Relaxed structures: LaAu2Li2

Biaxial strain was applied to LaAu2Li2 in the (001) plane. Positive strain is tensile. Indices refer to the conventional cell of the ordered crystal (I4/mmm). The atoms and the rest of the lattice relaxed, so that the only stress is the imposed one.

LaAu2Li2 (I4/mmm), relaxed in PBEsol+D3(BJ) (VASP):
{"group": "I4/mmm", "cell": {"a": 3.888, "c": 12.818}, "sites": [["Au", "4e", 0, 0, 0.3886], ["La", "2a", 0, 0, 0], ["Li", "4d", 0, 0.5, 0.25]]}

LaAu2Li2 (I4/mmm), relaxed in TM (VASP):
{"group": "I4/mmm", "cell": {"a": 3.976, "c": 13.033}, "sites": [["Au", "4e", 0, 0, 0.3894], ["La", "2a", 0, 0, 0], ["Li", "4d", 0, 0.5, 0.25]]}

LaAu2Li2 (I4/mmm), relaxed in HISS+SOC (our DFT code):
{"group": "I4/mmm", "cell": {"a": 3.988, "c": 13.526}, "sites": [["Au", "4e", 0, 0, 0.3922], ["La", "2a", 0, 0, 0], ["Li", "4d", 0, 0.5, 0.25]]}

LaAu2Li2 (I4/mmm), relaxed in AM05 (SIESTA):
{"group": "I4/mmm", "cell": {"a": 3.965, "c": 13.012}, "sites": [["Au", "4e", 0, 0, 0.389], ["La", "2a", 0, 0, 0], ["Li", "4d", 0, 0.5, 0.25]]}

LaAu2Li2 (I4/mmm), -1.6% biaxial strain in the (001) plane, relaxed in r2SCAN (our DFT code):
{"group": "I4/mmm", "cell": {"a": 3.949, "c": 13.37}, "sites": [["Au", "4e", 0, 0, 0.3894], ["La", "2a", 0, 0, 0], ["Li", "4d", 0, 0.5, 0.25]]}

LaAu2Li2 (I4/mmm), -1.6% biaxial strain in the (001) plane, relaxed in PBEsol (our DFT code):
{"group": "I4/mmm", "cell": {"a": 3.895, "c": 13.317}, "sites": [["Au", "4e", 0, 0, 0.3907], ["La", "2a", 0, 0, 0], ["Li", "4d", 0, 0.5, 0.25]]}

LaAu2Li2 (I4/mmm), -1.6% biaxial strain in the (001) plane, relaxed in PBEsol+D3(BJ) (VASP):
{"group": "I4/mmm", "cell": {"a": 3.826, "c": 13.042}, "sites": [["Au", "4e", 0, 0, 0.3888], ["La", "2a", 0, 0, 0], ["Li", "4d", 0, 0.5, 0.25]]}

LaAu2Li2 (I4/mmm), -1.6% biaxial strain in the (001) plane, relaxed in TM (VASP):
{"group": "I4/mmm", "cell": {"a": 3.912, "c": 13.262}, "sites": [["Au", "4e", 0, 0, 0.3897], ["La", "2a", 0, 0, 0], ["Li", "4d", 0, 0.5, 0.25]]}

LaAu2Li2 (I4/mmm), -1.6% biaxial strain in the (001) plane, relaxed in HSE06 (our DFT code):
{"group": "I4/mmm", "cell": {"a": 3.928, "c": 13.663}, "sites": [["Au", "4e", 0, 0, 0.3904], ["La", "2a", 0, 0, 0], ["Li", "4d", 0, 0.5, 0.25]]}

LaAu2Li2 (I4/mmm), -1.6% biaxial strain in the (001) plane, relaxed in HISS+SOC (our DFT code):
{"group": "I4/mmm", "cell": {"a": 3.928, "c": 13.69}, "sites": [["Au", "4e", 0, 0, 0.3918], ["La", "2a", 0, 0, 0], ["Li", "4d", 0, 0.5, 0.25]]}

LaAu2Li2 (I4/mmm), -1.6% biaxial strain in the (001) plane, relaxed in AM05 (SIESTA):
{"group": "I4/mmm", "cell": {"a": 3.903, "c": 13.212}, "sites": [["Au", "4e", 0, 0, 0.3894], ["La", "2a", 0, 0, 0], ["Li", "4d", 0, 0.5, 0.25]]}

LaAu2Li2 (I4/mmm), -0.8% biaxial strain in the (001) plane, relaxed in r2SCAN (our DFT code):
{"group": "I4/mmm", "cell": {"a": 3.981, "c": 13.255}, "sites": [["Au", "4e", 0, 0, 0.3893], ["La", "2a", 0, 0, 0], ["Li", "4d", 0, 0.5, 0.25]]}

LaAu2Li2 (I4/mmm), -0.8% biaxial strain in the (001) plane, relaxed in PBEsol (our DFT code):
{"group": "I4/mmm", "cell": {"a": 3.926, "c": 13.214}, "sites": [["Au", "4e", 0, 0, 0.3907], ["La", "2a", 0, 0, 0], ["Li", "4d", 0, 0.5, 0.25]]}

LaAu2Li2 (I4/mmm), -0.8% biaxial strain in the (001) plane, relaxed in PBEsol+D3(BJ) (VASP):
{"group": "I4/mmm", "cell": {"a": 3.857, "c": 12.93}, "sites": [["Au", "4e", 0, 0, 0.3888], ["La", "2a", 0, 0, 0], ["Li", "4d", 0, 0.5, 0.25]]}

LaAu2Li2 (I4/mmm), -0.8% biaxial strain in the (001) plane, relaxed in TM (VASP):
{"group": "I4/mmm", "cell": {"a": 3.944, "c": 13.149}, "sites": [["Au", "4e", 0, 0, 0.3896], ["La", "2a", 0, 0, 0], ["Li", "4d", 0, 0.5, 0.25]]}

LaAu2Li2 (I4/mmm), -0.8% biaxial strain in the (001) plane, relaxed in HSE06 (our DFT code):
{"group": "I4/mmm", "cell": {"a": 3.96, "c": 13.563}, "sites": [["Au", "4e", 0, 0, 0.3906], ["La", "2a", 0, 0, 0], ["Li", "4d", 0, 0.5, 0.25]]}

LaAu2Li2 (I4/mmm), -0.8% biaxial strain in the (001) plane, relaxed in HISS+SOC (our DFT code):
{"group": "I4/mmm", "cell": {"a": 3.96, "c": 13.605}, "sites": [["Au", "4e", 0, 0, 0.392], ["La", "2a", 0, 0, 0], ["Li", "4d", 0, 0.5, 0.25]]}

LaAu2Li2 (I4/mmm), -0.8% biaxial strain in the (001) plane, relaxed in AM05 (SIESTA):
{"group": "I4/mmm", "cell": {"a": 3.934, "c": 13.113}, "sites": [["Au", "4e", 0, 0, 0.3893], ["La", "2a", 0, 0, 0], ["Li", "4d", 0, 0.5, 0.25]]}

LaAu2Li2 (I4/mmm), +0.8% biaxial strain in the (001) plane, relaxed in r2SCAN (our DFT code):
{"group": "I4/mmm", "cell": {"a": 4.045, "c": 13.046}, "sites": [["Au", "4e", 0, 0, 0.389], ["La", "2a", 0, 0, 0], ["Li", "4d", 0, 0.5, 0.25]]}

LaAu2Li2 (I4/mmm), +0.8% biaxial strain in the (001) plane, relaxed in PBEsol (our DFT code):
{"group": "I4/mmm", "cell": {"a": 3.99, "c": 13.007}, "sites": [["Au", "4e", 0, 0, 0.3903], ["La", "2a", 0, 0, 0], ["Li", "4d", 0, 0.5, 0.25]]}

LaAu2Li2 (I4/mmm), +0.8% biaxial strain in the (001) plane, relaxed in PBEsol+D3(BJ) (VASP):
{"group": "I4/mmm", "cell": {"a": 3.92, "c": 12.705}, "sites": [["Au", "4e", 0, 0, 0.3883], ["La", "2a", 0, 0, 0], ["Li", "4d", 0, 0.5, 0.25]]}

LaAu2Li2 (I4/mmm), +0.8% biaxial strain in the (001) plane, relaxed in TM (VASP):
{"group": "I4/mmm", "cell": {"a": 4.008, "c": 12.916}, "sites": [["Au", "4e", 0, 0, 0.3891], ["La", "2a", 0, 0, 0], ["Li", "4d", 0, 0.5, 0.25]]}

LaAu2Li2 (I4/mmm), +0.8% biaxial strain in the (001) plane, relaxed in HSE06 (our DFT code):
{"group": "I4/mmm", "cell": {"a": 4.024, "c": 13.29}, "sites": [["Au", "4e", 0, 0, 0.3902], ["La", "2a", 0, 0, 0], ["Li", "4d", 0, 0.5, 0.25]]}

LaAu2Li2 (I4/mmm), +0.8% biaxial strain in the (001) plane, relaxed in HISS+SOC (our DFT code):
{"group": "I4/mmm", "cell": {"a": 4.024, "c": 13.4}, "sites": [["Au", "4e", 0, 0, 0.3922], ["La", "2a", 0, 0, 0], ["Li", "4d", 0, 0.5, 0.25]]}

LaAu2Li2 (I4/mmm), +0.8% biaxial strain in the (001) plane, relaxed in AM05 (SIESTA):
{"group": "I4/mmm", "cell": {"a": 3.998, "c": 12.899}, "sites": [["Au", "4e", 0, 0, 0.3888], ["La", "2a", 0, 0, 0], ["Li", "4d", 0, 0.5, 0.25]]}

LaAu2Li2 (I4/mmm), +1.6% biaxial strain in the (001) plane, relaxed in r2SCAN (our DFT code):
{"group": "I4/mmm", "cell": {"a": 4.077, "c": 12.948}, "sites": [["Au", "4e", 0, 0, 0.3888], ["La", "2a", 0, 0, 0], ["Li", "4d", 0, 0.5, 0.25]]}

LaAu2Li2 (I4/mmm), +1.6% biaxial strain in the (001) plane, relaxed in PBEsol (our DFT code):
{"group": "I4/mmm", "cell": {"a": 4.021, "c": 12.897}, "sites": [["Au", "4e", 0, 0, 0.3901], ["La", "2a", 0, 0, 0], ["Li", "4d", 0, 0.5, 0.25]]}

LaAu2Li2 (I4/mmm), +1.6% biaxial strain in the (001) plane, relaxed in PBEsol+D3(BJ) (VASP):
{"group": "I4/mmm", "cell": {"a": 3.951, "c": 12.597}, "sites": [["Au", "4e", 0, 0, 0.388], ["La", "2a", 0, 0, 0], ["Li", "4d", 0, 0.5, 0.25]]}

LaAu2Li2 (I4/mmm), +1.6% biaxial strain in the (001) plane, relaxed in TM (VASP):
{"group": "I4/mmm", "cell": {"a": 4.04, "c": 12.803}, "sites": [["Au", "4e", 0, 0, 0.3887], ["La", "2a", 0, 0, 0], ["Li", "4d", 0, 0.5, 0.25]]}

LaAu2Li2 (I4/mmm), +1.6% biaxial strain in the (001) plane, relaxed in HSE06 (our DFT code):
{"group": "I4/mmm", "cell": {"a": 4.056, "c": 13.088}, "sites": [["Au", "4e", 0, 0, 0.3892], ["La", "2a", 0, 0, 0], ["Li", "4d", 0, 0.5, 0.25]]}

LaAu2Li2 (I4/mmm), +1.6% biaxial strain in the (001) plane, relaxed in HISS+SOC (our DFT code):
{"group": "I4/mmm", "cell": {"a": 4.056, "c": 13.195}, "sites": [["Au", "4e", 0, 0, 0.3912], ["La", "2a", 0, 0, 0], ["Li", "4d", 0, 0.5, 0.25]]}

LaAu2Li2 (I4/mmm), +1.6% biaxial strain in the (001) plane, relaxed in AM05 (SIESTA):
{"group": "I4/mmm", "cell": {"a": 4.03, "c": 12.797}, "sites": [["Au", "4e", 0, 0, 0.3885], ["La", "2a", 0, 0, 0], ["Li", "4d", 0, 0.5, 0.25]]}

LaAu2Li2 (I4/mmm), +1.6% biaxial strain in the (001) plane, other dimensions held, relaxed in r2SCAN (our DFT code):
{"group": "I4/mmm", "cell": {"a": 4.077, "c": 13.144}, "sites": [["Au", "4e", 0, 0, 0.3898], ["La", "2a", 0, 0, 0], ["Li", "4d", 0, 0.5, 0.25]]}

LaAu2Li2 (I4/mmm), +1.6% biaxial strain in the (001) plane, other dimensions held, relaxed in PBEsol (our DFT code):
{"group": "I4/mmm", "cell": {"a": 4.021, "c": 13.109}, "sites": [["Au", "4e", 0, 0, 0.3913], ["La", "2a", 0, 0, 0], ["Li", "4d", 0, 0.5, 0.25]]}

LaAu2Li2 (I4/mmm), +1.6% biaxial strain in the (001) plane, other dimensions held, relaxed in PBEsol+D3(BJ) (VASP):
{"group": "I4/mmm", "cell": {"a": 3.951, "c": 12.818}, "sites": [["Au", "4e", 0, 0, 0.3892], ["La", "2a", 0, 0, 0], ["Li", "4d", 0, 0.5, 0.25]]}

LaAu2Li2 (I4/mmm), +1.6% biaxial strain in the (001) plane, other dimensions held, relaxed in TM (VASP):
{"group": "I4/mmm", "cell": {"a": 4.04, "c": 13.031}, "sites": [["Au", "4e", 0, 0, 0.39], ["La", "2a", 0, 0, 0], ["Li", "4d", 0, 0.5, 0.25]]}

LaAu2Li2 (I4/mmm), +1.6% biaxial strain in the (001) plane, other dimensions held, relaxed in HSE06 (our DFT code):
{"group": "I4/mmm", "cell": {"a": 4.056, "c": 13.457}, "sites": [["Au", "4e", 0, 0, 0.3915], ["La", "2a", 0, 0, 0], ["Li", "4d", 0, 0.5, 0.25]]}

LaAu2Li2 (I4/mmm), +1.6% biaxial strain in the (001) plane, other dimensions held, relaxed in HISS+SOC (our DFT code):
{"group": "I4/mmm", "cell": {"a": 4.056, "c": 13.51}, "sites": [["Au", "4e", 0, 0, 0.3932], ["La", "2a", 0, 0, 0], ["Li", "4d", 0, 0.5, 0.25]]}

LaAu2Li2 (I4/mmm), +1.6% biaxial strain in the (001) plane, other dimensions held, relaxed in AM05 (SIESTA):
{"group": "I4/mmm", "cell": {"a": 4.03, "c": 13.01}, "sites": [["Au", "4e", 0, 0, 0.3896], ["La", "2a", 0, 0, 0], ["Li", "4d", 0, 0.5, 0.25]]}
